Monoclinic AlB3N2As2 from first principles

This crystal was modelled from GaB3N2P2 (Cm; itself made from BN by substitution) by replacing Ga by Al, then replacing P by As.

We optimised the atoms and lattice with plane-wave r2SCAN in VASP, keeping the symmetry. For comparison we relaxed it with PBEsol (VASP) and the machine-learned potential PET-MAD-S 1.6.

Computing times, on virtual CPUs of a shared server
Method | k-points | One run
r2SCAN (VASP) | 13×9×13 | 4.1 min on 6 CPUs
PBEsol (VASP) | 13×9×13 | 3.4 min on 2 CPUs
PET-MAD-S 1.6 | n/a | under 1 s on 1 CPU
One run is the wall time to compute the 8-atom cell from scratch, at fixed geometry with those k-points, plus any analysis of its bands, orbitals and charges, which differs between methods.

A machine-learned potential finds that this structure, once disturbed, distorts and gains at least 58 meV per atom.

{"space_group": "Cm (No. 8)", "abc_angstrom": [11.556, 3.141, 5.445], "angles": [90, 117.33, 90], "sites": [["B", "2a", 0.3954, 0, 0.1834], ["B", "2a", 0.1469, 0, 0.2746], ["B", "2a", 0.9217, 0, 0.7951], ["N", "2a", 0.0873, 0, 0.9523], ["N", "2a", 0.8515, 0, 0.0004], ["As", "2a", 0.5869, 0, 0.4021], ["As", "2a", 0.3476, 0, 0.5122], ["Al", "2a", 0.6627, 0, 0.8801]]}

At 0 K, PET-MAD-S 1.6 finds it unstable, with imaginary vibration at the zone centre (down to 121i cm⁻¹).

Method | Band gap (eV) | Formation energy (eV/atom) | Volume per atom (Å³) | Harmonic-mean electron mass (m_e)
r2SCAN | 0.37 | −0.264 | 10.98 | 0.517
PBEsol | 0.00 | −0.233 | 10.89 | n/a
PET-MAD-S 1.6 | n/a | −0.216 | 10.95 | n/a

In r2SCAN the gap is direct; the valence edge is mainly As p and B p; the conduction edge is mainly N s, B p and B s. The tight-binding model GFN1-xTB disagrees on the harmonic-mean electron mass, giving 0.302 m_e.